Relaxed structures: Pt

In pure Pt, a fraction x of the Pt atoms was replaced by Au. Every composition used one cell of 4 atoms, and the atoms and the lattice relaxed.

PtAu (P4/mmm), relaxed in PW91 (VASP):
{"group": "P4/mmm", "cell": {"a": 2.846, "c": 4.156}, "sites": [["Au", "1a", 0, 0, 0], ["Pt", "1d", 0.5, 0.5, 0.5]]}

PtAu (P4/mmm), relaxed in optB88-vdW (CP2K):
{"group": "P4/mmm", "cell": {"a": 2.85, "c": 4.148}, "sites": [["Au", "1a", 0, 0, 0], ["Pt", "1d", 0.5, 0.5, 0.5]]}
